Relaxed structures: Ti2CN

One point defect at a time was put into strained Ti2CN: N-on-C antisite; C-on-N antisite; Ti vacancy. The perfect cell has 28 atoms. Its lattice was held, and the atoms relaxed.

Ti2CN (R-3m), under +1.5% of biaxial strain in the (0001) plane ({111} on the underlying cubic axes), relaxed in LDA (VASP):
{"group": "R-3m", "cell": {"a": 3.025, "c": 14.523}, "sites": [["C", "3a", 0, 0, 0], ["N", "3b", 0, 0, 0.5], ["Ti", "6c", 0, 0, 0.2502]]}

A neutral N-on-C antisite in Ti2CN (R-3m), under +1.5% of biaxial strain in the (0001) plane ({111} on the underlying cubic axes), 28-atom cell, relaxed in LDA (VASP):
{"group": "R-3", "cell": {"a": 8.003, "c": 14.523}, "sites": [["C", "18f", 0.0481, 0.8093, 0.6667], ["N", "3a", 0, 0, 0], ["N", "3b", 0, 0, 0.5], ["N", "18f", 0.0466, 0.8088, 0.1666], ["Ti", "6c", 0, 0, 0.2504], ["Ti", "18f", 0.0471, 0.8083, 0.917], ["Ti", "18f", 0.0476, 0.8092, 0.4164]]}

A neutral C-on-N antisite in Ti2CN (R-3m), under +1.5% of biaxial strain in the (0001) plane ({111} on the underlying cubic axes), 28-atom cell, relaxed in LDA (VASP):
{"group": "R-3", "cell": {"a": 8.003, "c": 14.523}, "sites": [["C", "3a", 0, 0, 0], ["C", "3b", 0, 0, 0.5], ["C", "18f", 0.0484, 0.81, 0.1667], ["N", "18f", 0.047, 0.8097, 0.6668], ["Ti", "6c", 0, 0, 0.2497], ["Ti", "18f", 0.048, 0.8098, 0.417], ["Ti", "18f", 0.0483, 0.8096, 0.9169]]}

A neutral Ti vacancy in Ti2CN (R-3m), under +1.5% of biaxial strain in the (0001) plane ({111} on the underlying cubic axes), 28-atom cell, relaxed in LDA (VASP):
{"group": "R3", "cell": {"a": 8.003, "c": 14.523}, "sites": [["C", "3a", 0, 0, 0.284], ["C", "9b", 0.0501, 0.8029, 0.9512], ["C", "9b", 0.1412, 0.4293, 0.286], ["N", "3a", 0, 0, 0.7885], ["N", "9b", 0.0443, 0.8067, 0.4514], ["N", "9b", 0.1329, 0.4162, 0.7891], ["Ti", "3a", 0, 0, 0.5358], ["Ti", "9b", 0.0492, 0.8162, 0.1977], ["Ti", "9b", 0.0494, 0.8052, 0.7024], ["Ti", "9b", 0.14, 0.4242, 0.0351], ["Ti", "9b", 0.1487, 0.4334, 0.5392]]}
